Relaxed structures: Fe5GaAl2

The Al and Ga atoms of Fe5GaAl2 were arranged in different patterns on the sites that they share. All patterns used one cell of 16 atoms with 6 of these sites, and the atoms and the lattice relaxed.

Fe5GaAl2 (I4/mmm), spin-polarized, relaxed in PBEsol (VASP):
{"group": "I4/mmm", "cell": {"a": 5.638, "c": 5.642}, "sites": [["Al", "4c", 0, 0.5, 0], ["Fe", "2a", 0, 0, 0], ["Fe", "8f", 0.25, 0.25, 0.25], ["Ga", "2b", 0, 0, 0.5]]}

Fe5GaAl2 (I4/mmm), spin-polarized, relaxed in r2SCAN (VASP) (doubtful):
{"group": "I4/mmm", "cell": {"a": 6.101, "c": 5.368}, "sites": [["Al", "4c", 0, 0.5, 0], ["Fe", "2a", 0, 0, 0], ["Fe", "8f", 0.25, 0.25, 0.25], ["Ga", "2b", 0, 0, 0.5]]}
